Relaxed structures: InGa3P4

In InGa3P4, one P atom in 16 (site 1 of 4) was replaced by As or Te. All runs used one cell of 32 atoms, in which the atoms and the lattice relaxed.

As substituting for P (site 1 of 4) in InGa3P4 (R3m), 1 in 16, relaxed in PBEsol (VASP):
{"group": "R3m", "cell": {"a": 7.855, "c": 38.65}, "sites": [["As", "3a", 0, 0, 0.0579], ["Ga", "3a", 0, 0, 0.2499], ["Ga", "3a", 0, 0, 0.5031], ["Ga", "3a", 0, 0, 0.9955], ["Ga", "9b", 0.0003, 0.5002, 0.5027], ["Ga", "9b", 0.0006, 0.5003, 0.9973], ["Ga", "9b", 0.0007, 0.5003, 0.2499], ["In", "3a", 0, 0, 0.7506], ["In", "9b", 0.1698, 0.3395, 0.0846], ["P", "3a", 0, 0, 0.311], ["P", "3a", 0, 0, 0.5638], ["P", "3a", 0, 0, 0.8163], ["P", "9b", 0.0001, 0.5001, 0.5638], ["P", "9b", 0.0014, 0.5007, 0.3108], ["P", "9b", 0.1668, 0.3337, 0.3914], ["P", "9b", 0.1671, 0.3343, 0.1501]]}

Te substituting for P (site 1 of 4) in InGa3P4 (R3m), 1 in 16, relaxed in PBEsol (VASP):
{"group": "R3m", "cell": {"a": 7.907, "c": 38.954}, "sites": [["Ga", "3a", 0, 0, 0.0122], ["Ga", "3a", 0, 0, 0.4961], ["Ga", "3a", 0, 0, 0.7506], ["Ga", "9b", 0.1674, 0.3348, 0.0841], ["Ga", "9b", 0.1675, 0.335, 0.8299], ["Ga", "9b", 0.1677, 0.3354, 0.3367], ["In", "3a", 0, 0, 0.2482], ["In", "9b", 0.0296, 0.5148, 0.2463], ["P", "3a", 0, 0, 0.183], ["P", "3a", 0, 0, 0.4361], ["P", "3a", 0, 0, 0.6894], ["P", "9b", 0.0007, 0.5004, 0.1819], ["P", "9b", 0.0041, 0.502, 0.9423], ["P", "9b", 0.1667, 0.3335, 0.7692], ["P", "9b", 0.1697, 0.3394, 0.0233], ["Te", "3a", 0, 0, 0.9435]]}
